Relaxed structures: KO3Br

In KO3Br, a fraction x of the Br atoms was replaced by Cl. Every composition used one cell of 10 atoms with 2 of these sites, and the atoms and the lattice relaxed.

K2O6BrCl (R3m), relaxed in r2SCAN+D3(BJ)-ATM:
{"group": "R3m", "cell": {"a": 5.843, "c": 16.468}, "sites": [["Br", "3a", 0, 0, 0.7466], ["Cl", "3a", 0, 0, 0.2536], ["K", "3a", 0, 0, 0.4923], ["K", "3a", 0, 0, 0.9924], ["O", "9b", 0.0343, 0.5171, 0.4549], ["O", "9b", 0.0599, 0.5299, 0.9552]]}

KO3Cl (R3m), relaxed in r2SCAN:
{"group": "R3m", "cell": {"a": 5.742, "c": 8.505}, "sites": [["Cl", "3a", 0, 0, 0.5057], ["K", "3a", 0, 0, 0.9911], ["O", "9b", 0.1942, 0.3884, 0.2394]]}

KO3Cl (R3m), relaxed in PBEsol:
{"group": "R3m", "cell": {"a": 5.707, "c": 8.781}, "sites": [["Cl", "3a", 0, 0, 0.5054], ["K", "3a", 0, 0, 0.9984], ["O", "9b", 0.1925, 0.3851, 0.2371]]}

KO3Cl (R3m), relaxed in r2SCAN+D3(BJ)-ATM:
{"group": "R3m", "cell": {"a": 5.731, "c": 8.314}, "sites": [["Cl", "3a", 0, 0, 0.5055], ["K", "3a", 0, 0, 0.9869], ["O", "9b", 0.194, 0.388, 0.2409]]}
